Relaxed structures: Cs4AgI3

Hydrostatic pressure was applied to Cs4AgI3. The atoms and the lattice relaxed at each pressure.

Cs4AgI3 (Cmmm), relaxed in AM05 (VASP):
{"group": "Cmmm", "cell": {"a": 11.03, "b": 15.58, "c": 5.505}, "sites": [["Ag", "2c", 0, 0.5, 0.5], ["Cs", "4g", 0.2489, 0.5, 0], ["Cs", "4j", 0, 0.251, 0.5], ["I", "2d", 0, 0, 0.5], ["I", "4e", 0.25, 0.25, 0]]}

Cs4AgI3 (Cmmm), relaxed in vdW-DF3-opt1 (Quantum ESPRESSO):
{"group": "Cmmm", "cell": {"a": 10.701, "b": 15.097, "c": 5.328}, "sites": [["Ag", "2c", 0, 0.5, 0.5], ["Cs", "4g", 0.2457, 0.5, 0], ["Cs", "4j", 0, 0.2526, 0.5], ["I", "2d", 0, 0, 0.5], ["I", "4e", 0.25, 0.25, 0]]}

Cs4AgI3 (Cmmm), relaxed in rSCAN (VASP):
{"group": "Cmmm", "cell": {"a": 11.02, "b": 15.555, "c": 5.492}, "sites": [["Ag", "2c", 0, 0.5, 0.5], ["Cs", "4g", 0.2484, 0.5, 0], ["Cs", "4j", 0, 0.2512, 0.5], ["I", "2d", 0, 0, 0.5], ["I", "4e", 0.25, 0.25, 0]]}

Cs4AgI3 (Cmmm), relaxed in HISS+SOC (our DFT code):
{"group": "Cmmm", "cell": {"a": 11.017, "b": 15.547, "c": 5.488}, "sites": [["Ag", "2c", 0, 0.5, 0.5], ["Cs", "4g", 0.2483, 0, 0], ["Cs", "4j", 0, 0.2496, 0.5], ["I", "2d", 0, 0, 0.5], ["I", "4e", 0.25, 0.25, 0]]}

Cs4AgI3 (Cmmm), relaxed in LDA (CP2K):
{"group": "Cmmm", "cell": {"a": 10.533, "b": 14.887, "c": 5.262}, "sites": [["Ag", "2c", 0, 0.5, 0.5], ["Cs", "4g", 0.2457, 0.5, 0], ["Cs", "4j", 0, 0.2524, 0.5], ["I", "2d", 0, 0, 0.5], ["I", "4e", 0.25, 0.25, 0]]}

Cs4AgI3 (Cmmm), at 2 GPa, relaxed in r2SCAN (our DFT code):
{"group": "Cmmm", "cell": {"a": 10.463, "b": 14.717, "c": 5.179}, "sites": [["Ag", "2c", 0, 0.5, 0.5], ["Cs", "4g", 0.2428, 0.5, 0], ["Cs", "4j", 0, 0.2542, 0.5], ["I", "2d", 0, 0, 0.5], ["I", "4e", 0.25, 0.25, 0]]}

Cs4AgI3 (Cmmm), at 2 GPa, relaxed in PBEsol (our DFT code):
{"group": "Cmmm", "cell": {"a": 10.34, "b": 14.454, "c": 5.055}, "sites": [["Ag", "2c", 0, 0.5, 0.5], ["Cs", "4g", 0.2424, 0.5, 0], ["Cs", "4j", 0, 0.2545, 0.5], ["I", "2d", 0, 0, 0.5], ["I", "4e", 0.25, 0.25, 0]]}

Cs4AgI3 (Cmmm), at 2 GPa, relaxed in AM05 (VASP):
{"group": "Cmmm", "cell": {"a": 10.422, "b": 14.668, "c": 5.164}, "sites": [["Ag", "2c", 0, 0.5, 0.5], ["Cs", "4g", 0.2435, 0.5, 0], ["Cs", "4j", 0, 0.2537, 0.5], ["I", "2d", 0, 0, 0.5], ["I", "4e", 0.25, 0.25, 0]]}

Cs4AgI3 (Cmmm), at 2 GPa, relaxed in rSCAN (VASP):
{"group": "Cmmm", "cell": {"a": 10.503, "b": 14.732, "c": 5.168}, "sites": [["Ag", "2c", 0, 0.5, 0.5], ["Cs", "4g", 0.2432, 0.5, 0], ["Cs", "4j", 0, 0.2539, 0.5], ["I", "2d", 0, 0, 0.5], ["I", "4e", 0.25, 0.25, 0]]}

Cs4AgI3 (Cmmm), at 2 GPa, relaxed in HSE06 (our DFT code):
{"group": "Cmmm", "cell": {"a": 10.505, "b": 14.771, "c": 5.195}, "sites": [["Ag", "2c", 0, 0.5, 0.5], ["Cs", "4g", 0.2462, 0.5, 0], ["Cs", "4j", 0, 0.2524, 0.5], ["I", "2d", 0, 0, 0.5], ["I", "4e", 0.25, 0.25, 0]]}

Cs4AgI3 (Cmmm), at 2 GPa, relaxed in HISS+SOC (our DFT code):
{"group": "Cmmm", "cell": {"a": 10.524, "b": 14.722, "c": 5.151}, "sites": [["Ag", "2c", 0, 0.5, 0.5], ["Cs", "4g", 0.2465, 0.5, 0], ["Cs", "4j", 0, 0.2522, 0.5], ["I", "2d", 0, 0, 0.5], ["I", "4e", 0.25, 0.25, 0]]}

Cs4AgI3 (Cmmm), at 2 GPa, relaxed in LDA (CP2K):
{"group": "Cmmm", "cell": {"a": 10.272, "b": 14.299, "c": 4.978}, "sites": [["Ag", "2c", 0, 0.5, 0.5], ["Cs", "4g", 0.2417, 0.5, 0], ["Cs", "4j", 0, 0.2547, 0.5], ["I", "2d", 0, 0, 0.5], ["I", "4e", 0.25, 0.25, 0]]}

Cs4AgI3 (Cmmm), at 4 GPa, relaxed in r2SCAN (our DFT code):
{"group": "Cmmm", "cell": {"a": 11.565, "b": 14.225, "c": 4.271}, "sites": [["Ag", "2c", 0, 0.5, 0.5], ["Cs", "4g", 0.2434, 0.5, 0], ["Cs", "4j", 0, 0.2558, 0.5], ["I", "2d", 0, 0, 0.5], ["I", "4e", 0.25, 0.25, 0]]}

Cs4AgI3 (Cmmm), at 4 GPa, relaxed in PBEsol (our DFT code):
{"group": "Cmmm", "cell": {"a": 11.428, "b": 13.98, "c": 4.155}, "sites": [["Ag", "2c", 0, 0.5, 0.5], ["Cs", "4g", 0.2435, 0.5, 0], ["Cs", "4j", 0, 0.2564, 0.5], ["I", "2d", 0, 0, 0.5], ["I", "4e", 0.25, 0.25, 0]]}

Cs4AgI3 (Cmmm), at 4 GPa, relaxed in AM05 (VASP):
{"group": "Cmmm", "cell": {"a": 11.288, "b": 14.15, "c": 4.352}, "sites": [["Ag", "2c", 0, 0.5, 0.5], ["Cs", "4g", 0.2434, 0.5, 0], ["Cs", "4j", 0, 0.2556, 0.5], ["I", "2d", 0, 0, 0.5], ["I", "4e", 0.25, 0.25, 0]]}

Cs4AgI3 (Cmmm), at 4 GPa, relaxed in vdW-DF3-opt1 (Quantum ESPRESSO):
{"group": "Cmmm", "cell": {"a": 11.536, "b": 13.971, "c": 4.103}, "sites": [["Ag", "2c", 0, 0.5, 0.5], ["Cs", "4g", 0.2429, 0.5, 0], ["Cs", "4j", 0, 0.2567, 0.5], ["I", "2d", 0, 0, 0.5], ["I", "4e", 0.25, 0.25, 0]]}

Cs4AgI3 (Cmmm), at 4 GPa, relaxed in rSCAN (VASP):
{"group": "Cmmm", "cell": {"a": 11.549, "b": 14.233, "c": 4.284}, "sites": [["Ag", "2c", 0, 0.5, 0.5], ["Cs", "4g", 0.2435, 0.5, 0], ["Cs", "4j", 0, 0.2557, 0.5], ["I", "2d", 0, 0, 0.5], ["I", "4e", 0.25, 0.25, 0]]}

Cs4AgI3 (Cmmm), at 4 GPa, relaxed in HSE06 (our DFT code):
{"group": "Cmmm", "cell": {"a": 11.385, "b": 14.26, "c": 4.387}, "sites": [["Ag", "2c", 0, 0.5, 0.5], ["Cs", "4g", 0.2453, 0.5, 0], ["Cs", "4j", 0, 0.2542, 0.5], ["I", "2d", 0, 0, 0.5], ["I", "4e", 0.25, 0.25, 0]]}

Cs4AgI3 (Cmmm), at 4 GPa, relaxed in HISS+SOC (our DFT code):
{"group": "Cmmm", "cell": {"a": 11.44, "b": 14.226, "c": 4.331}, "sites": [["Ag", "2c", 0, 0.5, 0.5], ["Cs", "4g", 0.2458, 0.5, 0], ["Cs", "4j", 0, 0.2541, 0.5], ["I", "2d", 0, 0, 0.5], ["I", "4e", 0.25, 0.25, 0]]}

Cs4AgI3 (Cmmm), at 4 GPa, relaxed in LDA (CP2K):
{"group": "Cmmm", "cell": {"a": 11.275, "b": 13.884, "c": 4.172}, "sites": [["Ag", "2c", 0, 0.5, 0.5], ["Cs", "4g", 0.2429, 0.5, 0], ["Cs", "4j", 0, 0.2564, 0.5], ["I", "2d", 0, 0, 0.5], ["I", "4e", 0.25, 0.25, 0]]}

Cs4AgI3 (Cmmm), at 8 GPa, relaxed in r2SCAN (our DFT code):
{"group": "Cmmm", "cell": {"a": 11.614, "b": 13.664, "c": 3.854}, "sites": [["Ag", "2c", 0, 0.5, 0.5], ["Cs", "4g", 0.2428, 0.5, 0], ["Cs", "4j", 0, 0.258, 0.5], ["I", "2d", 0, 0, 0.5], ["I", "4e", 0.25, 0.25, 0]]}

Cs4AgI3 (Cmmm), at 8 GPa, relaxed in PBEsol (our DFT code):
{"group": "Cmmm", "cell": {"a": 11.452, "b": 13.447, "c": 3.768}, "sites": [["Ag", "2c", 0, 0.5, 0.5], ["Cs", "4g", 0.243, 0.5, 0], ["Cs", "4j", 0, 0.2587, 0.5], ["I", "2d", 0, 0, 0.5], ["I", "4e", 0.25, 0.25, 0]]}

Cs4AgI3 (Cmmm), at 8 GPa, relaxed in AM05 (VASP):
{"group": "Cmmm", "cell": {"a": 11.474, "b": 13.553, "c": 3.833}, "sites": [["Ag", "2c", 0, 0.5, 0.5], ["Cs", "4g", 0.2431, 0.5, 0], ["Cs", "4j", 0, 0.258, 0.5], ["I", "2d", 0, 0, 0.5], ["I", "4e", 0.25, 0.25, 0]]}

Cs4AgI3 (Cmmm), at 8 GPa, relaxed in vdW-DF3-opt1 (Quantum ESPRESSO):
{"group": "Cmmm", "cell": {"a": 11.499, "b": 13.463, "c": 3.768}, "sites": [["Ag", "2c", 0, 0.5, 0.5], ["Cs", "4g", 0.2423, 0.5, 0], ["Cs", "4j", 0, 0.2588, 0.5], ["I", "2d", 0, 0, 0.5], ["I", "4e", 0.25, 0.25, 0]]}

Cs4AgI3 (Cmmm), at 8 GPa, relaxed in rSCAN (VASP):
{"group": "Cmmm", "cell": {"a": 11.619, "b": 13.669, "c": 3.856}, "sites": [["Ag", "2c", 0, 0.5, 0.5], ["Cs", "4g", 0.243, 0.5, 0], ["Cs", "4j", 0, 0.2579, 0.5], ["I", "2d", 0, 0, 0.5], ["I", "4e", 0.25, 0.25, 0]]}

Cs4AgI3 (Cmmm), at 8 GPa, relaxed in HSE06 (our DFT code):
{"group": "Cmmm", "cell": {"a": 11.551, "b": 13.666, "c": 3.881}, "sites": [["Ag", "2c", 0, 0.5, 0.5], ["Cs", "4g", 0.2443, 0.5, 0], ["Cs", "4j", 0, 0.2565, 0.5], ["I", "2d", 0, 0, 0.5], ["I", "4e", 0.25, 0.25, 0]]}

Cs4AgI3 (Cmmm), at 8 GPa, relaxed in HISS+SOC (our DFT code):
{"group": "Cmmm", "cell": {"a": 11.564, "b": 13.658, "c": 3.867}, "sites": [["Ag", "2c", 0, 0.5, 0.5], ["Cs", "4g", 0.2446, 0.5, 0], ["Cs", "4j", 0, 0.2563, 0.5], ["I", "2d", 0, 0, 0.5], ["I", "4e", 0.25, 0.25, 0]]}

Cs4AgI3 (Cmmm), at 8 GPa, relaxed in LDA (CP2K):
{"group": "Cmmm", "cell": {"a": 11.389, "b": 13.401, "c": 3.777}, "sites": [["Ag", "2c", 0, 0.5, 0.5], ["Cs", "4g", 0.2426, 0.5, 0], ["Cs", "4j", 0, 0.2585, 0.5], ["I", "2d", 0, 0, 0.5], ["I", "4e", 0.25, 0.25, 0]]}
